TiPtSSe3 (P3m1)

This crystal was built from VPtSSe3 (P3m1; itself made from PtSe2 by substitution) by replacing V by Ti.

Method
Structure relaxed by PBE+D3(BJ) in the program VASP. Relaxed separately: r2SCAN+D3(BJ) (our DFT code) and PBEsol+D3(BJ)-ATM (our DFT code).

Computing times, on virtual CPUs of a shared Intel Xeon (Granite Rapids) server
Method | k-points | One run
PBE+D3(BJ) (VASP) | 11×11×4 | not given
PBEsol+D3(BJ)-ATM (our DFT code) | 11×11×4 | 23 s on 1 CPU
r2SCAN+D3(BJ) (our DFT code) | 11×11×4 | 1.9 min on 1 CPU
HSE06 (our DFT code) | 6×6×2 | 3 min on 1 CPU
One run is the wall time to compute the 6-atom cell from scratch, at fixed geometry with those k-points, plus any analysis of its bands, orbitals and charges, which differs between methods.

The density of states is a broadened average over interpolated bands, and can be 20% or more from the value at the Fermi level itself. The formation energy's elemental references include the S8 molecule.

Structure
The crystal is trigonal (P3m1). Its primitive cell in JSON:
{"lattice_angstrom": [[3.1212, 0.0, -1.802], [-3.1212, 0.0, -1.802], [0.0, 10.7497, 0.0]], "species": ["S", "Ti", "Se", "Se", "Se", "Pt"], "fractional": [[0.3333, 0.6667, 0.1289], [0.0, 0.0, 0.0087], [0.6667, 0.3333, 0.3713], [0.6667, 0.3333, 0.8652], [0.3333, 0.6667, 0.6266], [0.0, 0.0, 0.4994]]}

Properties
Method | Formation energy (eV/atom) | Volume per atom (Å³) | Density of states at E_F (states/eV per atom)
PBE+D3(BJ) | −0.784 | 20.15 | 0.31
r2SCAN+D3(BJ) | −0.923 | 21.27 | 0.18
PBEsol+D3(BJ)-ATM | −0.808 | 19.10 | 0.31

It has no band gap in PBE+D3(BJ), and the states at the Fermi level are mainly Ti d and Se p.